Crystal record: NiLi8 (I4/mmm)

NiLi8 was built from PdAu8 (I4/mmm) by replacing Au by Li, then replacing Pd by Ni.

Method
r2SCAN: meta-GGA DFT (VASP), gave the structure
PBEsol: plane-wave DFT (VASP), relaxed for itself
PET-OMat-S: machine-learned potential, relaxed for itself
BEEF-vdW: plane-wave DFT (VASP), relaxed for itself

Computing times, on virtual CPUs of a shared Intel Xeon server
Method | k-points | One run
r2SCAN (VASP) | 8×8×8 | not given
r2SCAN (GPAW) | 8×8×8 | 2.1 min on 8 CPUs
PBEsol (VASP) | 8×8×8 | not given
BEEF-vdW (VASP) | 8×8×8 | not given
PET-OMat-S | n/a | under 1 s on 1 CPU
One run is the wall time to compute the 9-atom cell from scratch, at fixed geometry with those k-points, plus any analysis of its bands, orbitals and charges, which differs between methods.

The properties listed below are for a state with no moment on Ni. BEEF-vdW is a GGA with nonlocal correlation for dispersion forces, fitted with surface chemistry in mind. The density of states is a broadened average over interpolated bands, and can be 20% or more from the value at the Fermi level itself.

Structure
The crystal is tetragonal (I4/mmm). Its primitive cell in extended XYZ format, in Å:
9
Lattice="-4.3796 4.3796 1.99 4.3796 -4.3796 1.99 4.3796 4.3796 -1.99" pbc="T T T"
Ni 0 0 0
Li 3.055 3.055 0
Li 1.325 1.325 1.99
Li 1.325 -1.325 1.99
Li -1.325 1.325 1.99
Li 2.769 0 0
Li 5.991 0 0
Li 0 2.769 0
Li 0 5.991 0

Properties
Formation energy (eV/atom): r2SCAN gives 0.076, PBEsol gives 0.068, PET-OMat-S gives 0.041, BEEF-vdW gives 0.023
Volume per atom (Å³): r2SCAN gives 16.96, PBEsol gives 16.62, PET-OMat-S gives 16.77, BEEF-vdW gives 16.71
Bulk modulus (GPa): PET-OMat-S gives 19
Density of states at E_F (states/eV per atom): r2SCAN gives 0.42, PBEsol gives 0.45, BEEF-vdW gives 0.45

It has no band gap in r2SCAN. In GPAW, r2SCAN gives a volume per atom of 17.36 Å³.

Stability
At 0 K, PET-OMat-S finds no imaginary vibration in a supercell of 72 atoms. In r2SCAN it is unstable against its elements.